Relaxed structures: Si7C6Ge

The amount of In in Si7C6Ge was varied, by putting it in place of one Si atom (site 3 of 4) in cells of 28 and 14 atoms. In each cell the atoms and the lattice relaxed.

In substituting for Si (site 3 of 4) in Si7C6Ge (Imm2), 7.14% In, relaxed in PBE (VASP):
28
Lattice="4.6288 3.1635 0.01 -4.6288 3.1635 -0.0099 -2.2889 -1.5818 11.493" pbc="T T T"
Ge -0.038 3.086 0.004
Si 1.721 1.581 0.143
C -2.305 1.58 1.846
C -2.255 4.747 1.921
Si -1.208 3.151 2.019
Si 3.426 3.175 1.993
Si -3.505 1.582 3.382
Si 1.14 1.581 3.423
C -4.608 3.171 3.388
C 0.009 3.156 3.463
Si -1.165 0.002 4.928
C -2.316 1.566 4.905
C 2.32 1.598 4.936
Si -1.188 3.162 4.995
C -4.564 3.165 6.31
Si -3.522 1.601 6.447
Si 1.112 1.562 6.463
C -0.044 3.162 6.542
C -2.484 1.726 8.012
C -2.483 4.6 8.013
In -1.183 -0.001 8.139
Si -1.284 3.163 8.075
Si -3.547 1.581 9.508
Si 1.082 1.582 9.512
C -0.019 3.163 9.634
C -4.448 3.164 9.929
Ge -2.325 -1.504 11.473
Si -0.678 3.164 11.494

In substituting for Si (site 3 of 4) in Si7C6Ge (Imm2), 14.3% In, relaxed in PBE (VASP):
14
Lattice="0 3.1457 0 4.7406 0 0.022 2.3144 -1.5729 -11.6612" pbc="T T T"
Ge 7.047 1.573 -11.632
Si 4.043 0 -11.493
C 4.754 0 -9.706
Si 5.853 1.573 -9.613
Si 3.499 0 -8.21
C 2.356 1.573 -8.217
C 4.711 0 -6.688
Si 5.868 1.573 -6.666
C 2.364 1.573 -5.277
Si 3.438 0 -5.185
C 4.303 0 -3.527
In 1.12 1.573 -3.425
Si 3.429 0 -1.92
C 2.471 1.573 -1.559
